Crystal record: Hg2Zn5Se7 (I-4m2)

Hg2Zn5Se7 was modelled from Hg2Zn5Te7 (I-4m2; itself made from ZnTe by substitution) by replacing Te by Se.

How was it computed?
We optimised the atoms and lattice with plane-wave PBEsol in our DFT code, keeping the symmetry. For comparison we relaxed it with the hybrid HSE06 (our DFT code) and the hybrid HSE12s+SOC (our DFT code).

Computing times, on virtual CPUs of a shared AMD EPYC server
Method | k-points | One run
PBEsol (our DFT code) | 7×7×7 | 2.7 min on 1 CPU
SCAN+rVV10 (VASP) | 7×7×7 | not given
r2SCAN (our DFT code) | 7×7×7 | 2.2 min on 2 CPUs
HSE06 (our DFT code) | 4×4×4 | 1.7 min on 6 CPUs
HSE12s+SOC (our DFT code) | 4×4×4 | 6.5 min on 16 CPUs
One run is the wall time to compute the 14-atom cell from scratch, at fixed geometry with those k-points, plus any analysis of its bands, orbitals and charges, which differs between methods. Semilocal runs correct the energies, forces and stresses of HSE06 (our DFT code) and HSE12s+SOC (our DFT code) for a coarse k-mesh, and a single run's time leaves them out.

HSE12s is a refit of the screened hybrid HSE06, with more exact exchange of half the range. The HSE06 k-mesh is coarse, which can put its gap about 0.1 eV off.

Where are the atoms?
data_Hg2Zn5Se7
_symmetry_space_group_name_H-M 'I-4m2'
_symmetry_Int_Tables_number 119
_cell_length_a 4.062
_cell_length_b 4.062
_cell_length_c 40.834
_cell_angle_alpha 90
_cell_angle_beta 90
_cell_angle_gamma 90
loop_
_atom_site_label
_atom_site_fract_x
_atom_site_fract_y
_atom_site_fract_z
Zn1 0 0 0.1347
Zn2 0 0 0.4327
Zn3 0 0 0
Se1 0 0.5 0.168
Se2 0.5 0 0.101
Se3 0 0.5 0.0336
Se4 0.5 0 0.25
Hg1 0 0 0.2909

What is known of its stability?
At 0 K, PBEsol finds no imaginary vibration at the zone centre, though r2SCAN in our DFT code finds a vibration that is very soft or unstable.

What does the calculation predict?
Property | Method and value
Band gap (eV) | PBEsol gives 0.23, HSE06 gives 1.13, HSE12s+SOC gives 1.16
Formation energy (eV/atom) | PBEsol gives −0.525, HSE06 gives −0.705
Volume per atom (Å³) | PBEsol gives 24.07, HSE06 gives 24.84, HSE12s+SOC gives 24.75
Bulk modulus (GPa) | PBEsol gives 61
Harmonic-mean electron mass (m_e) | HSE06 gives 0.105, HSE12s+SOC gives 0.114

The PBEsol gap is so narrow that the bands may be crossed or inverted.